Relaxed structures: CdZnTe2

In CdZnTe2 at 1.5 GPa, every Zn atom was replaced by Mg, Mn or Hg. Each began in the structure of CdZnTe2, and the atoms and the lattice relaxed at 1.5 GPa within its symmetry.

CdMgTe2 (P3m1), at 1.5 GPa, relaxed in PBEsol (GPAW):
{"group": "P3m1", "cell": {"a": 4.511, "c": 7.362}, "sites": [["Cd", "1b", "1/3", "2/3", 0.5017], ["Mg", "1a", 0, 0, 0.9975], ["Te", "1a", 0, 0, 0.3724], ["Te", "1b", "1/3", "2/3", 0.8784]]}

CdMnTe2 (P3m1), at 1.5 GPa, spin-polarized, relaxed in PBEsol (GPAW):
{"group": "P3m1", "cell": {"a": 4.455, "c": 7.219}, "sites": [["Cd", "1b", "1/3", "2/3", 0.5045], ["Mn", "1a", 0, 0, 0.9946], ["Te", "1a", 0, 0, 0.3627], ["Te", "1b", "1/3", "2/3", 0.8882]]}

CdHgTe2 (P3m1), at 1.5 GPa, relaxed in PBEsol (GPAW):
{"group": "P3m1", "cell": {"a": 4.534, "c": 7.436}, "sites": [["Cd", "1b", "1/3", "2/3", 0.4993], ["Hg", "1a", 0, 0, 0.0011], ["Te", "1a", 0, 0, 0.3765], ["Te", "1b", "1/3", "2/3", 0.8731]]}
